Computed properties of Hg5PbS3Se3 (P3m1)

This crystal was derived from Hg5ZnS3Se3 (P3m1; itself made from HgS by substitution) by replacing Zn by Pb.

VASP relaxed the cell in r2SCAN, with PBE PAW potentials (S, Se, Hg, Pb_d), a 450 eV cutoff, Gaussian smearing of 0.02 eV. That geometry also served for the hybrid HSE06 (VASP). A copy was also relaxed with PBEsol (VASP).

Computing times, on virtual CPUs of a shared Intel Xeon server
Method | k-points | One run
r2SCAN (VASP) | 8×8×2 | not given
r2SCAN (GPAW) | 8×8×2 | 12 min on 8 CPUs
PBEsol (VASP) | 8×8×2 | not given
HSEsol (VASP) | 4×4×1 | not given
HSE06 (VASP) | 4×4×1 | not given
One run is the wall time to compute the 12-atom cell from scratch, at fixed geometry with those k-points, plus any analysis of its bands, orbitals and charges, which differs between methods. Semilocal runs correct the energies, forces and stresses of HSE06 (VASP) for a coarse k-mesh, and a single run's time leaves them out.

A machine-learned potential finds that this structure, once disturbed, distorts and gains at least 16 meV per atom. Spin-orbit coupling is left out of the properties listed below, though the crystal holds Hg and Pb. The formation energy's elemental references include the S8 molecule. The HSE06 k-mesh is coarse, which can put its gap about 0.1 eV off.

Trigonal, P3m1 (No. 156), with a = 4.295 Å, c = 21.975 Å
S 1c (2/3, 1/3, 0.2869), 1c (2/3, 1/3, 0.9690), 1b (1/3, 2/3, 0.8156)
Pb 1b (1/3, 2/3, 0.6763)
Se 1b (1/3, 2/3, 0.1259), 1c (2/3, 1/3, 0.6093), 1b (1/3, 2/3, 0.4442)
Hg 1c (2/3, 1/3, 0.1675), 1b (1/3, 2/3, 0.0012), 1c (2/3, 1/3, 0.4853), 1b (1/3, 2/3, 0.3193), 1c (2/3, 1/3, 0.8495)

Pb has 1 S at 3.06 and 3 Se at 2.88 Å.

At 0 K, the machine-learned potential PET-OMat-S finds a vibration that is very soft or unstable.

Property | r2SCAN | HSE06 | PBEsol
Band gap (eV) | 0.08 | 0.53 | 0.00
Formation energy (eV/atom) | −0.233 | n/a | −0.181
Volume per atom (Å³) | 29.25 | n/a | 28.50

The r2SCAN gap is so narrow that the bands may be crossed or inverted. In GPAW, r2SCAN gives a band gap of 0.17 eV and a formation energy of −0.278 eV/atom.